Relaxed structures: PtPdAuIn

Films of PtPdAuIn with (110) faces were cut to different thicknesses. Each has the bulk's composition, and bare surfaces. Indices refer to the conventional cell of the ordered crystal (Pmm2). The in-plane lattice was held at the bulk's, and all atoms relaxed.

The (110) surface of PtPdAuIn (Pmm2), 4.8 Å film, relaxed in PBE (VASP):
8
Lattice="5.9371 0 0 0 4.8838 0 0 0 15.3782" pbc="T T F"
In 1.485 0.573 6.317
Au 4.477 0.532 6.436
Pd 0.031 3.009 6.609
Pt 2.912 3.02 6.677
Pt 2.912 1.053 8.702
Pd 0.031 1.064 8.769
Au 4.477 3.541 8.942
In 1.485 3.5 9.062

The (110) surface of PtPdAuIn (Pmm2), 7.1 Å film, relaxed in PBE (VASP):
12
Lattice="5.9371 0 0 0 4.8838 0 0 0 17.7564" pbc="T T F"
In 1.513 0.564 6.294
Au 4.466 0.522 6.507
Pd 0.021 2.986 6.551
Pt 2.931 2.964 6.646
Pd 0.021 1.087 8.878
Pt 2.906 1.087 8.878
In 1.443 3.529 8.878
Au 4.484 3.529 8.878
Pt 2.931 4.095 11.11
Au 4.466 1.653 11.249
Pd 0.021 4.072 11.205
In 1.513 1.611 11.463

The (110) surface of PtPdAuIn (Pmm2), 9.5 Å film, relaxed in PBE (VASP):
16
Lattice="5.9371 0 0 0 4.8838 0 0 0 20.1346" pbc="T T F"
In 1.499 0.518 6.269
Au 4.45 0.473 6.487
Pd 0.014 2.952 6.572
Pt 2.934 2.907 6.673
Pd 0.023 1.098 8.838
Pt 2.938 1.078 8.893
Au 4.49 3.547 8.925
In 1.463 3.569 8.89
In 1.463 1.592 11.245
Au 4.49 1.613 11.209
Pt 2.938 4.082 11.241
Pd 0.023 4.062 11.297
Pt 2.934 2.253 13.461
Pd 0.014 2.208 13.563
Au 4.45 4.688 13.648
In 1.499 4.643 13.866
